Ti2GaGe3 (Amm2)

The starting structure is a calculated one, made by putting other elements into a structure from the Materials Project or the Crystallography Open Database and relaxing it with the learned potential PET-OMat.

Method
We optimised the atoms and lattice with plane-wave r2SCAN in our DFT code, keeping the symmetry. For comparison we relaxed it with PBEsol (our DFT code) and the machine-learned potential PET-OMAD-S.

Computing times, on virtual CPUs of a shared AMD EPYC server
Method | k-points | One run
r2SCAN (our DFT code) | 11×11×11 | 2.1 min on 1 CPU
r2SCAN (VASP) | 11×11×11 | not given
PBEsol (our DFT code) | 11×11×11 | 94 s on 1 CPU
r2SCAN+SOC (our DFT code) | 11×11×11 | 86 s on 4 CPUs
OFR2 (VASP) | 11×11×11 | not given
HSE06 (our DFT code) | 10×10×10 | 53 s on 12 CPUs
PET-OMAD-S | n/a | under 1 s on 1 CPU
One run is the wall time to compute the 6-atom cell from scratch, at fixed geometry with those k-points, plus any analysis of its bands, orbitals and charges, which differs between methods.

The density of states is a broadened average over interpolated bands, and can be 20% or more from the value at the Fermi level itself.

Structure
The crystal is orthorhombic (Amm2). Its primitive cell in fractional coordinates:
a, b, c = 3.661, 3.671, 7.316 Å; α, β, γ = 90°, 104.49°, 90°
Ti 0.9991 0 0.9982
Ti 0.2008 0.5 0.4016
Ga 0.3489 0 0.6977
Ge 0.6643 0 0.3286
Ge 0.5355 0.5 0.071
Ge 0.851 0.5 0.702

Properties
Method | Formation energy (eV/atom) | Volume per atom (Å³) | Bulk modulus (GPa) | Density of states at E_F (states/eV per atom)
r2SCAN | −0.459 | 15.86 | n/a | 0.31
PBEsol | −0.542 | 15.53 | n/a | 0.32
PET-OMAD-S | −0.522 | 15.53 | 113 | n/a

It has no band gap in r2SCAN, and the states at the Fermi level are mainly Ti d. It has none in HSE06 either.

Stability
At 0 K, PET-OMAD-S finds no imaginary vibration in a supercell of 24 atoms.